Relaxed structures: YSc2In2N5

Biaxial strain was applied to YSc2In2N5 in the (001) plane. Positive strain is tensile. Indices refer to the conventional cell of the ordered crystal (Imm2). The atoms and the rest of the lattice relaxed, so that the only stress is the imposed one.

YSc2In2N5 (Imm2), relaxed in PBEsol (our DFT code):
{"group": "Imm2", "cell": {"a": 3.279, "b": 4.648, "c": 16.209}, "sites": [["In", "2a", 0, 0, 0.1959], ["In", "2a", 0, 0, 0.7994], ["N", "2b", 0, 0.5, 0.0065], ["N", "2b", 0, 0.5, 0.198], ["N", "2b", 0, 0.5, 0.4069], ["N", "2b", 0, 0.5, 0.5946], ["N", "2b", 0, 0.5, 0.795], ["Sc", "2a", 0, 0, 0.0036], ["Sc", "2a", 0, 0, 0.6008], ["Y", "2a", 0, 0, 0.3993]]}

YSc2In2N5 (Imm2), relaxed in PBE (SIESTA):
{"group": "Imm2", "cell": {"a": 3.323, "b": 4.72, "c": 16.46}, "sites": [["In", "2a", 0, 0, 0.1961], ["In", "2a", 0, 0, 0.7992], ["N", "2b", 0, 0.5, 0.0064], ["N", "2b", 0, 0.5, 0.197], ["N", "2b", 0, 0.5, 0.4076], ["N", "2b", 0, 0.5, 0.5939], ["N", "2b", 0, 0.5, 0.7959], ["Sc", "2a", 0, 0, 0.0036], ["Sc", "2a", 0, 0, 0.6002], ["Y", "2a", 0, 0, 0.4]]}

YSc2In2N5 (Imm2), -0.8% biaxial strain in the (001) plane, relaxed in PBEsol (our DFT code):
{"group": "Imm2", "cell": {"a": 3.252, "b": 4.611, "c": 16.291}, "sites": [["In", "2a", 0, 0, 0.1958], ["In", "2a", 0, 0, 0.7993], ["N", "2b", 0, 0.5, 0.0066], ["N", "2b", 0, 0.5, 0.198], ["N", "2b", 0, 0.5, 0.4072], ["N", "2b", 0, 0.5, 0.5946], ["N", "2b", 0, 0.5, 0.795], ["Sc", "2a", 0, 0, 0.0037], ["Sc", "2a", 0, 0, 0.6006], ["Y", "2a", 0, 0, 0.3993]]}

YSc2In2N5 (Imm2), -0.8% biaxial strain in the (001) plane, relaxed in r2SCAN (our DFT code):
{"group": "Imm2", "cell": {"a": 3.265, "b": 4.635, "c": 16.383}, "sites": [["In", "2a", 0, 0, 0.1962], ["In", "2a", 0, 0, 0.7989], ["N", "2b", 0, 0.5, 0.0067], ["N", "2b", 0, 0.5, 0.1982], ["N", "2b", 0, 0.5, 0.4062], ["N", "2b", 0, 0.5, 0.5952], ["N", "2b", 0, 0.5, 0.7947], ["Sc", "2a", 0, 0, 0.0038], ["Sc", "2a", 0, 0, 0.6007], ["Y", "2a", 0, 0, 0.3994]]}

YSc2In2N5 (Imm2), -0.8% biaxial strain in the (001) plane, relaxed in PBE (SIESTA):
{"group": "Imm2", "cell": {"a": 3.296, "b": 4.682, "c": 16.539}, "sites": [["In", "2a", 0, 0, 0.196], ["In", "2a", 0, 0, 0.7991], ["N", "2b", 0, 0.5, 0.0065], ["N", "2b", 0, 0.5, 0.197], ["N", "2b", 0, 0.5, 0.4079], ["N", "2b", 0, 0.5, 0.5939], ["N", "2b", 0, 0.5, 0.7959], ["Sc", "2a", 0, 0, 0.0037], ["Sc", "2a", 0, 0, 0.6], ["Y", "2a", 0, 0, 0.4001]]}

YSc2In2N5 (Imm2), +0.8% biaxial strain in the (001) plane, relaxed in PBEsol (our DFT code):
{"group": "Imm2", "cell": {"a": 3.305, "b": 4.685, "c": 16.133}, "sites": [["In", "2a", 0, 0, 0.196], ["In", "2a", 0, 0, 0.7995], ["N", "2b", 0, 0.5, 0.0064], ["N", "2b", 0, 0.5, 0.198], ["N", "2b", 0, 0.5, 0.4066], ["N", "2b", 0, 0.5, 0.5946], ["N", "2b", 0, 0.5, 0.795], ["Sc", "2a", 0, 0, 0.0036], ["Sc", "2a", 0, 0, 0.601], ["Y", "2a", 0, 0, 0.3992]]}

YSc2In2N5 (Imm2), +0.8% biaxial strain in the (001) plane, relaxed in PBE (SIESTA):
{"group": "Imm2", "cell": {"a": 3.35, "b": 4.758, "c": 16.389}, "sites": [["In", "2a", 0, 0, 0.1962], ["In", "2a", 0, 0, 0.7994], ["N", "2b", 0, 0.5, 0.0063], ["N", "2b", 0, 0.5, 0.197], ["N", "2b", 0, 0.5, 0.4074], ["N", "2b", 0, 0.5, 0.5939], ["N", "2b", 0, 0.5, 0.796], ["Sc", "2a", 0, 0, 0.0035], ["Sc", "2a", 0, 0, 0.6004], ["Y", "2a", 0, 0, 0.3999]]}

YSc2In2N5 (Imm2), +1.6% biaxial strain in the (001) plane, relaxed in PBEsol (our DFT code):
{"group": "Imm2", "cell": {"a": 3.331, "b": 4.722, "c": 16.062}, "sites": [["In", "2a", 0, 0, 0.1962], ["In", "2a", 0, 0, 0.7996], ["N", "2b", 0, 0.5, 0.0063], ["N", "2b", 0, 0.5, 0.1981], ["N", "2b", 0, 0.5, 0.4064], ["N", "2b", 0, 0.5, 0.5946], ["N", "2b", 0, 0.5, 0.7951], ["Sc", "2a", 0, 0, 0.0035], ["Sc", "2a", 0, 0, 0.6012], ["Y", "2a", 0, 0, 0.3992]]}

YSc2In2N5 (Imm2), +1.6% biaxial strain in the (001) plane, relaxed in PBE (SIESTA):
{"group": "Imm2", "cell": {"a": 3.376, "b": 4.795, "c": 16.322}, "sites": [["In", "2a", 0, 0, 0.1963], ["In", "2a", 0, 0, 0.7995], ["N", "2b", 0, 0.5, 0.0062], ["N", "2b", 0, 0.5, 0.197], ["N", "2b", 0, 0.5, 0.4072], ["N", "2b", 0, 0.5, 0.5939], ["N", "2b", 0, 0.5, 0.796], ["Sc", "2a", 0, 0, 0.0035], ["Sc", "2a", 0, 0, 0.6006], ["Y", "2a", 0, 0, 0.3999]]}

YSc2In2N5 (Imm2), +1.6% biaxial strain in the (001) plane, other dimensions held, relaxed in PBEsol (our DFT code):
{"group": "Imm2", "cell": {"a": 3.331, "b": 4.722, "c": 16.209}, "sites": [["In", "2a", 0, 0, 0.1962], ["In", "2a", 0, 0, 0.7994], ["N", "2b", 0, 0.5, 0.0063], ["N", "2b", 0, 0.5, 0.198], ["N", "2b", 0, 0.5, 0.4066], ["N", "2b", 0, 0.5, 0.5946], ["N", "2b", 0, 0.5, 0.7951], ["Sc", "2a", 0, 0, 0.0036], ["Sc", "2a", 0, 0, 0.6009], ["Y", "2a", 0, 0, 0.3993]]}

YSc2In2N5 (Imm2), +1.6% biaxial strain in the (001) plane, other dimensions held, relaxed in PBE (SIESTA):
{"group": "Imm2", "cell": {"a": 3.376, "b": 4.795, "c": 16.461}, "sites": [["In", "2a", 0, 0, 0.1963], ["In", "2a", 0, 0, 0.7993], ["N", "2b", 0, 0.5, 0.0063], ["N", "2b", 0, 0.5, 0.1969], ["N", "2b", 0, 0.5, 0.4074], ["N", "2b", 0, 0.5, 0.5938], ["N", "2b", 0, 0.5, 0.7961], ["Sc", "2a", 0, 0, 0.0036], ["Sc", "2a", 0, 0, 0.6003], ["Y", "2a", 0, 0, 0.4]]}
